Relaxed structures: TiGe2O6

In TiGe2O6, every Ti atom was replaced by Zr or Hf. Each began in the structure of TiGe2O6, and the atoms and the lattice relaxed within its symmetry.

TiGe2O6 (C222), unstable to distortion according to a learned potential, relaxed in PBE (GPAW):
{"group": "C222", "cell": {"a": 5.474, "b": 9.847, "c": 6.115}, "sites": [["Ge", "4k", 0.25, 0.25, 0.1606], ["O", "4g", 0, 0.1939, 0], ["O", "8l", 0.1864, 0.3923, 0.3271], ["Ti", "2c", 0, 0.5, 0.5]]}

TiGe2O6 (C222), unstable to distortion according to a learned potential, relaxed in r2SCAN (VASP):
{"group": "C222", "cell": {"a": 5.437, "b": 9.768, "c": 6.081}, "sites": [["Ge", "4k", 0.25, 0.25, 0.1613], ["O", "4g", 0, 0.1978, 0], ["O", "8l", 0.1876, 0.3923, 0.3271], ["Ti", "2c", 0, 0.5, 0.5]]}

ZrGe2O6 (C222), unstable to distortion according to a learned potential, relaxed in PBE (GPAW):
{"group": "C222", "cell": {"a": 5.513, "b": 10.315, "c": 6.3}, "sites": [["Ge", "4k", 0.25, 0.25, 0.1567], ["O", "4g", 0, 0.1987, 0], ["O", "8l", 0.1892, 0.3863, 0.3174], ["Zr", "2c", 0, 0.5, 0.5]]}

ZrGe2O6 (C222), unstable to distortion according to a learned potential, relaxed in r2SCAN (VASP):
{"group": "C222", "cell": {"a": 5.477, "b": 10.284, "c": 6.274}, "sites": [["Ge", "4k", 0.25, 0.25, 0.1573], ["O", "4g", 0, 0.2033, 0], ["O", "8l", 0.1916, 0.3858, 0.3171], ["Zr", "2c", 0, 0.5, 0.5]]}

ZrGe2O6 (C222), held on the lattice of TiGe2O6, relaxed in PBE (GPAW) (doubtful):
{"group": "C222", "cell": {"a": 5.474, "b": 9.847, "c": 6.115}, "sites": [["Ge", "4k", 0.25, 0.25, 0.1539], ["O", "4g", 0, 0.1937, 0], ["O", "8l", 0.207, 0.3924, 0.3173], ["Zr", "2c", 0, 0.5, 0.5]]}

ZrGe2O6 (C222), held on the lattice of TiGe2O6, relaxed in r2SCAN (VASP):
{"group": "C222", "cell": {"a": 5.437, "b": 9.768, "c": 6.081}, "sites": [["Ge", "4k", 0.25, 0.25, 0.1557], ["O", "4g", 0, 0.1995, 0], ["O", "8l", 0.2134, 0.3931, 0.318], ["Zr", "2c", 0, 0.5, 0.5]]}
